Relaxed structures: AgAuS2

Films of AgAuS2 with (010) faces were cut to different thicknesses. Each has the bulk's composition, and bare surfaces. Indices refer to the conventional cell of the ordered crystal (C2/m). The in-plane lattice was held at the bulk's, and all atoms relaxed.

AgAuS2 (C2/m), relaxed in r2SCAN:
{"group": "C2/m", "cell": {"a": 7.865, "b": 3.525, "c": 6.556, "beta": 112.04}, "sites": [["Ag", "2a", 0, 0, 0], ["Au", "2d", 0, 0.5, 0.5], ["S", "4i", 0.1545, 0, 0.7412]]}

AgAuS2 (C2/m), relaxed in PBEsol:
{"group": "C2/m", "cell": {"a": 7.5, "b": 3.53, "c": 6.542, "beta": 114.84}, "sites": [["Ag", "2a", 0, 0, 0], ["Au", "2d", 0, 0.5, 0.5], ["S", "4i", 0.1642, 0, 0.7515]]}

The (010) surface of AgAuS2 (C2/m), 3.6 Å film, relaxed in r2SCAN:
8
Lattice="6.5552 -0.0297 0 -2.9163 7.3053 0 0 0 14.7942" pbc="T T F"
S 0.095 2.232 6.195
S 3.544 5.043 6.195
Au 1.819 3.638 6.526
Ag 0 0 7.35
Ag -1.458 3.653 7.445
Au 3.278 -0.015 8.268
S 5.002 1.391 8.599
S -1.363 5.885 8.599

The (010) surface of AgAuS2 (C2/m), 3.6 Å film, relaxed in PBEsol:
8
Lattice="6.5439 -0.1264 0 -3.0209 6.862 0 0 0 14.7942" pbc="T T F"
S -0.065 2.084 6.069
S 3.588 4.652 6.069
Au 1.761 3.368 6.352
Ag 0 0 7.345
Ag -1.51 3.431 7.449
Au 3.272 -0.063 8.443
S 5.098 1.221 8.725
S -1.575 5.515 8.725

The (010) surface of AgAuS2 (C2/m), 5.4 Å film, relaxed in r2SCAN:
12
Lattice="6.5552 -0.0297 0 -2.9163 7.3053 0 0 0 16.5883" pbc="T T F"
S 0.632 2.46 6.641
S 3.007 4.816 6.641
Au 3.278 -0.015 6.796
Ag -1.458 3.653 6.802
Ag 0 0 8.294
S 4.558 1.272 8.294
Au 1.819 3.638 8.294
S -0.919 6.004 8.294
Au 3.278 -0.015 9.792
Ag -1.458 3.653 9.786
S 0.632 2.46 9.947
S 3.007 4.816 9.947

The (010) surface of AgAuS2 (C2/m), 5.4 Å film, relaxed in PBEsol:
12
Lattice="6.5439 -0.1264 0 -3.0209 6.862 0 0 0 16.5883" pbc="T T F"
S 0.564 2.194 6.658
S 2.959 4.541 6.658
Au 3.272 -0.063 6.761
Ag -1.51 3.431 6.773
Ag 0 0 8.294
S 4.57 1.148 8.294
Au 1.761 3.368 8.294
S -1.047 5.588 8.294
Au 3.272 -0.063 9.827
Ag -1.51 3.431 9.815
S 0.564 2.194 9.931
S 2.959 4.541 9.931

The (010) surface of AgAuS2 (C2/m), 7.2 Å film, relaxed in r2SCAN:
16
Lattice="6.5552 -0.0297 0 -2.9163 7.3053 0 0 0 18.3825" pbc="T T F"
Au 3.278 -0.015 5.733
S 4.463 1.219 7.319
S -0.824 6.057 7.319
S 0.713 2.506 7.583
S 2.926 4.77 7.583
Ag 0 0 7.659
Ag -1.458 3.653 7.661
Au 3.278 -0.015 9.046
Au 1.819 3.638 9.337
Ag 0 0 10.721
Ag -1.458 3.653 10.724
S 4.384 1.117 10.799
S -0.745 6.158 10.799
S 0.634 2.404 11.064
S 3.005 4.871 11.064
Au 1.819 3.638 12.649

The (010) surface of AgAuS2 (C2/m), 7.2 Å film, relaxed in PBEsol:
16
Lattice="6.5439 -0.1264 0 -3.0209 6.862 0 0 0 18.3825" pbc="T T F"
Au 3.272 -0.063 5.494
S 4.473 1.015 7.201
S -0.95 5.721 7.201
S 0.672 2.377 7.606
S 2.851 4.359 7.606
Ag 0 0 7.668
Ag -1.51 3.431 7.69
Au 3.272 -0.063 8.938
Au 1.761 3.368 9.444
Ag 0 0 10.692
Ag -1.51 3.431 10.715
S 4.361 0.928 10.776
S -0.838 5.808 10.776
S 0.56 2.29 11.181
S 2.963 4.446 11.181
Au 1.761 3.368 12.888
